Relaxed structures: W2MoO9

A uniaxial stress strained W2MoO9 along [001]. Positive strain is tensile. Indices refer to the conventional cell of the ordered crystal (Cmmm). On the hexagonal axes of the simpler crystal in which Mo and W aren't told apart, [001] is of the type <0001>. The atoms and the rest of the lattice relaxed, so that the only stress is the imposed one.

W2MoO9 (Cmmm), -0.75% uniaxial strain along [001], relaxed in PBEsol (VASP):
{"group": "Cmmm", "cell": {"a": 7.411, "b": 12.805, "c": 3.774}, "sites": [["Mo", "2b", 0, 0.5, 0], ["O", "2c", 0, 0.5, 0.5], ["O", "4f", 0.25, 0.25, 0.5], ["O", "4i", 0, 0.2142, 0], ["O", "8p", 0.1769, 0.3928, 0], ["W", "4e", 0.25, 0.25, 0]]}

W2MoO9 (Cmmm), +0.75% uniaxial strain along [001], relaxed in PBEsol (VASP):
{"group": "Cmmm", "cell": {"a": 7.403, "b": 12.791, "c": 3.831}, "sites": [["Mo", "2b", 0, 0.5, 0], ["O", "2c", 0, 0.5, 0.5], ["O", "4f", 0.25, 0.25, 0.5], ["O", "4i", 0, 0.2142, 0], ["O", "8p", 0.177, 0.3928, 0], ["W", "4e", 0.25, 0.25, 0]]}

W2MoO9 (Cmmm), +1.5% uniaxial strain along [001], relaxed in PBEsol (VASP):
{"group": "Cmmm", "cell": {"a": 7.4, "b": 12.784, "c": 3.86}, "sites": [["Mo", "2b", 0, 0.5, 0], ["O", "2c", 0, 0.5, 0.5], ["O", "4f", 0.25, 0.25, 0.5], ["O", "4i", 0, 0.2142, 0], ["O", "8p", 0.177, 0.3928, 0], ["W", "4e", 0.25, 0.25, 0]]}

W2MoO9 (Cmmm), +1.5% uniaxial strain along [001], other dimensions held, relaxed in PBEsol (VASP):
{"group": "Cmmm", "cell": {"a": 7.407, "b": 12.797, "c": 3.86}, "sites": [["Mo", "2b", 0, 0.5, 0], ["O", "2c", 0, 0.5, 0.5], ["O", "4f", 0.25, 0.25, 0.5], ["O", "4i", 0, 0.2143, 0], ["O", "8p", 0.1767, 0.3927, 0], ["W", "4e", 0.25, 0.25, 0]]}
